Relaxed structures: CdSiP2

In CdSiP2, one Cd atom in 10 was replaced by Cr or Ta. All runs used one cell of 40 atoms, in which the atoms and the lattice relaxed.

CdSiP2 (I-42d), relaxed in B3LYP:
{"group": "I-42d", "cell": {"a": 5.759, "c": 10.643}, "sites": [["Cd", "4a", 0, 0, 0], ["P", "8d", 0.2025, 0.25, 0.625], ["Si", "4b", 0, 0, 0.5]]}

Cr substituting for Cd in CdSiP2 (I-42d), 1 in 10, spin-polarized, relaxed in r2SCAN:
{"group": "I-4", "cell": {"a": 12.742, "c": 10.365}, "sites": [["Cd", "2a", 0, 0, 0], ["Cd", "8g", 0.0987, 0.6949, 0.5085], ["Cd", "8g", 0.1002, 0.2008, 0.2515], ["Cr", "2d", 0, 0.5, 0.75], ["P", "8g", 0.0307, 0.8598, 0.6256], ["P", "8g", 0.0372, 0.3344, 0.8601], ["P", "8g", 0.0592, 0.3692, 0.3772], ["P", "8g", 0.067, 0.8393, 0.1227], ["P", "8g", 0.234, 0.2558, 0.622], ["Si", "2b", 0, 0, 0.5], ["Si", "2c", 0, 0.5, 0.25], ["Si", "8g", 0.0998, 0.6994, 0.9955], ["Si", "8g", 0.1027, 0.1974, 0.7486]]}

Cr substituting for Cd in CdSiP2 (I-42d), 1 in 10, spin-polarized, relaxed in PBEsol:
{"group": "I-4", "cell": {"a": 12.618, "c": 10.38}, "sites": [["Cd", "2d", 0, 0.5, 0.75], ["Cd", "8g", 0.0981, 0.1938, 0.2402], ["Cd", "8g", 0.1002, 0.7008, 0.4985], ["Cr", "2a", 0, 0, 0], ["P", "8g", 0.032, 0.359, 0.1242], ["P", "8g", 0.0369, 0.837, 0.8923], ["P", "8g", 0.0587, 0.8678, 0.3728], ["P", "8g", 0.0656, 0.3397, 0.6276], ["P", "8g", 0.236, 0.7544, 0.1289], ["Si", "2b", 0, 0, 0.5], ["Si", "2c", 0, 0.5, 0.25], ["Si", "8g", 0.0997, 0.1992, 0.7551], ["Si", "8g", 0.1033, 0.6974, 0.0015]]}

Cr substituting for Cd in CdSiP2 (I-42d), 1 in 10, spin-polarized, relaxed in r2SCAN+rVV10:
{"group": "I-4", "cell": {"a": 12.709, "c": 10.325}, "sites": [["Cd", "2a", 0, 0, 0], ["Cd", "8g", 0.0986, 0.6947, 0.5088], ["Cd", "8g", 0.1003, 0.2008, 0.2517], ["Cr", "2d", 0, 0.5, 0.75], ["P", "8g", 0.0309, 0.8597, 0.6256], ["P", "8g", 0.0371, 0.3345, 0.8597], ["P", "8g", 0.0592, 0.3691, 0.3773], ["P", "8g", 0.0666, 0.8393, 0.1227], ["P", "8g", 0.2343, 0.2555, 0.6218], ["Si", "2b", 0, 0, 0.5], ["Si", "2c", 0, 0.5, 0.25], ["Si", "8g", 0.0998, 0.6994, 0.9953], ["Si", "8g", 0.1028, 0.1973, 0.7486]]}

Cr substituting for Cd in CdSiP2 (I-42d), 1 in 10, spin-polarized, relaxed in B3LYP:
{"group": "I-4", "cell": {"a": 12.888, "c": 10.54}, "sites": [["Cd", "2d", 0, 0.5, 0.75], ["Cd", "8g", 0.0991, 0.1959, 0.2431], ["Cd", "8g", 0.1001, 0.7007, 0.4989], ["Cr", "2a", 0, 0, 0], ["P", "8g", 0.0304, 0.3601, 0.1246], ["P", "8g", 0.0375, 0.8333, 0.8878], ["P", "8g", 0.0595, 0.8696, 0.373], ["P", "8g", 0.0678, 0.3394, 0.6268], ["P", "8g", 0.233, 0.7567, 0.1274], ["Si", "2b", 0, 0, 0.5], ["Si", "2c", 0, 0.5, 0.25], ["Si", "8g", 0.0998, 0.1996, 0.7537], ["Si", "8g", 0.102, 0.6979, 0.0013]]}

Cr substituting for Cd in CdSiP2 (I-42d), 1 in 10, spin-polarized, relaxed in HSE06:
{"group": "I-4", "cell": {"a": 12.755, "c": 10.36}, "sites": [["Cd", "2a", 0, 0, 0], ["Cd", "8g", 0.0989, 0.6951, 0.5084], ["Cd", "8g", 0.1004, 0.2011, 0.2516], ["Cr", "2d", 0, 0.5, 0.75], ["P", "8g", 0.0308, 0.86, 0.6255], ["P", "8g", 0.0374, 0.3329, 0.8609], ["P", "8g", 0.0593, 0.3695, 0.3776], ["P", "8g", 0.0669, 0.8392, 0.1231], ["P", "8g", 0.2337, 0.2559, 0.622], ["Si", "2b", 0, 0, 0.5], ["Si", "2c", 0, 0.5, 0.25], ["Si", "8g", 0.0997, 0.6997, 0.9956], ["Si", "8g", 0.1025, 0.197, 0.7484]]}

Ta substituting for Cd in CdSiP2 (I-42d), 1 in 10, spin-polarized, relaxed in r2SCAN:
{"group": "I-4", "cell": {"a": 12.674, "c": 10.54}, "sites": [["Cd", "2d", 0, 0.5, 0.75], ["Cd", "8g", 0.0985, 0.1992, 0.2464], ["Cd", "8g", 0.0993, 0.6989, 0.5024], ["P", "8g", 0.0313, 0.36, 0.1239], ["P", "8g", 0.0369, 0.8392, 0.8817], ["P", "8g", 0.0583, 0.867, 0.3769], ["P", "8g", 0.0702, 0.3408, 0.6264], ["P", "8g", 0.2328, 0.7581, 0.1281], ["Si", "2b", 0, 0, 0.5], ["Si", "2c", 0, 0.5, 0.25], ["Si", "8g", 0.1009, 0.7007, 0.0017], ["Si", "8g", 0.101, 0.1981, 0.7486], ["Ta", "2a", 0, 0, 0]]}

Ta substituting for Cd in CdSiP2 (I-42d), 1 in 10, spin-polarized, relaxed in PBEsol:
{"group": "I-4", "cell": {"a": 12.546, "c": 10.583}, "sites": [["Cd", "2d", 0, 0.5, 0.75], ["Cd", "8g", 0.098, 0.197, 0.2453], ["Cd", "8g", 0.0991, 0.6984, 0.5024], ["P", "8g", 0.0329, 0.3587, 0.1251], ["P", "8g", 0.0357, 0.8395, 0.883], ["P", "8g", 0.0579, 0.8656, 0.3773], ["P", "8g", 0.0694, 0.3425, 0.6253], ["P", "8g", 0.2352, 0.7572, 0.1294], ["Si", "2b", 0, 0, 0.5], ["Si", "2c", 0, 0.5, 0.25], ["Si", "8g", 0.1011, 0.1991, 0.7473], ["Si", "8g", 0.1013, 0.7012, 0.0037], ["Ta", "2a", 0, 0, 0]]}

Ta substituting for Cd in CdSiP2 (I-42d), 1 in 10, spin-polarized, relaxed in r2SCAN+rVV10:
{"group": "I-4", "cell": {"a": 12.637, "c": 10.505}, "sites": [["Cd", "2d", 0, 0.5, 0.75], ["Cd", "8g", 0.0986, 0.1991, 0.2462], ["Cd", "8g", 0.0993, 0.699, 0.5024], ["P", "8g", 0.0316, 0.3599, 0.124], ["P", "8g", 0.037, 0.8391, 0.8816], ["P", "8g", 0.0581, 0.8668, 0.3769], ["P", "8g", 0.0699, 0.3409, 0.6264], ["P", "8g", 0.233, 0.758, 0.1281], ["Si", "2b", 0, 0, 0.5], ["Si", "2c", 0, 0.5, 0.25], ["Si", "8g", 0.1009, 0.7007, 0.0017], ["Si", "8g", 0.101, 0.1982, 0.7485], ["Ta", "2a", 0, 0, 0]]}

Ta substituting for Cd in CdSiP2 (I-42d), 1 in 10, spin-polarized, relaxed in B3LYP:
{"group": "I-4", "cell": {"a": 12.823, "c": 10.693}, "sites": [["Cd", "2d", 0, 0.5, 0.75], ["Cd", "8g", 0.0981, 0.1991, 0.247], ["Cd", "8g", 0.0995, 0.699, 0.502], ["P", "8g", 0.0308, 0.3601, 0.1244], ["P", "8g", 0.0365, 0.839, 0.8818], ["P", "8g", 0.0589, 0.8677, 0.3769], ["P", "8g", 0.0705, 0.3407, 0.626], ["P", "8g", 0.2323, 0.7583, 0.1281], ["Si", "2b", 0, 0, 0.5], ["Si", "2c", 0, 0.5, 0.25], ["Si", "8g", 0.1007, 0.7009, 0.0018], ["Si", "8g", 0.101, 0.1985, 0.7486], ["Ta", "2a", 0, 0, 0]]}

Ta substituting for Cd in CdSiP2 (I-42d), 1 in 10, spin-polarized, relaxed in HSE06:
{"group": "I-4", "cell": {"a": 12.675, "c": 10.534}, "sites": [["Cd", "2d", 0, 0.5, 0.75], ["Cd", "8g", 0.0983, 0.1989, 0.2461], ["Cd", "8g", 0.0995, 0.6992, 0.5022], ["P", "8g", 0.0313, 0.36, 0.1241], ["P", "8g", 0.0366, 0.8384, 0.8817], ["P", "8g", 0.0585, 0.8673, 0.3766], ["P", "8g", 0.0701, 0.3408, 0.6261], ["P", "8g", 0.2326, 0.758, 0.1282], ["Si", "2b", 0, 0, 0.5], ["Si", "2c", 0, 0.5, 0.25], ["Si", "8g", 0.1008, 0.7007, 0.0017], ["Si", "8g", 0.1009, 0.1984, 0.7487], ["Ta", "2a", 0, 0, 0]]}
